Relaxed structures: Sn4Ge3

Hydrostatic pressure was applied to Sn4Ge3. The atoms and the lattice relaxed at each pressure.

Sn4Ge3 (C2/m), relaxed in PBE (VASP):
{"group": "C2/m", "cell": {"a": 13.545, "b": 4.36, "c": 6.716, "beta": 115.15}, "sites": [["Ge", "2a", 0, 0, 0], ["Ge", "4i", 0.2234, 0, 0.3177], ["Sn", "4i", 0.0482, 0.5, 0.3258], ["Sn", "4i", 0.1707, 0, 0.8191]]}

Sn4Ge3 (C2/m), relaxed in r2SCAN (VASP):
{"group": "C2/m", "cell": {"a": 13.168, "b": 4.341, "c": 6.84, "beta": 115.27}, "sites": [["Ge", "2a", 0, 0, 0], ["Ge", "4i", 0.2274, 0, 0.2775], ["Sn", "4i", 0.0637, 0.5, 0.3312], ["Sn", "4i", 0.1607, 0, 0.8064]]}

Sn4Ge3 (C2/m), relaxed in optB88-vdW (CP2K):
{"group": "C2/m", "cell": {"a": 13.797, "b": 4.483, "c": 6.912, "beta": 115.22}, "sites": [["Ge", "2a", 0, 0, 0], ["Ge", "4i", 0.2267, 0, 0.319], ["Sn", "4i", 0.0453, 0.5, 0.3218], ["Sn", "4i", 0.1729, 0, 0.8235]]}

Sn4Ge3 (C2/m), at 2 GPa, relaxed in PBE (VASP) (doubtful):
{"group": "C2/m", "cell": {"a": 13.328, "b": 4.315, "c": 6.683, "beta": 116.24}, "sites": [["Ge", "2a", 0, 0, 0], ["Ge", "4i", 0.2237, 0, 0.3292], ["Sn", "4i", 0.0407, 0.5, 0.3196], ["Sn", "4i", 0.1719, 0, 0.8172]]}

Sn4Ge3 (C2/m), at 4 GPa, relaxed in PBE (VASP):
{"group": "C2/m", "cell": {"a": 13.156, "b": 4.264, "c": 6.715, "beta": 117.97}, "sites": [["Ge", "2a", 0, 0, 0], ["Ge", "4i", 0.223, 0, 0.3469], ["Sn", "4i", 0.0295, 0.5, 0.3098], ["Sn", "4i", 0.1757, 0, 0.8158]]}

Sn4Ge3 (C2/m), at 6 GPa, relaxed in PBE (VASP):
{"group": "C2/m", "cell": {"a": 12.998, "b": 4.223, "c": 6.679, "beta": 118.08}, "sites": [["Ge", "2a", 0, 0, 0], ["Ge", "4i", 0.2222, 0, 0.3473], ["Sn", "4i", 0.0283, 0.5, 0.3089], ["Sn", "4i", 0.1765, 0, 0.8144]]}

Sn4Ge3 (C2/m), at 8 GPa, relaxed in PBE (VASP):
{"group": "C2/m", "cell": {"a": 12.851, "b": 4.185, "c": 6.647, "beta": 118.1}, "sites": [["Ge", "2a", 0, 0, 0], ["Ge", "4i", 0.2215, 0, 0.3478], ["Sn", "4i", 0.0274, 0.5, 0.3082], ["Sn", "4i", 0.1774, 0, 0.8135]]}
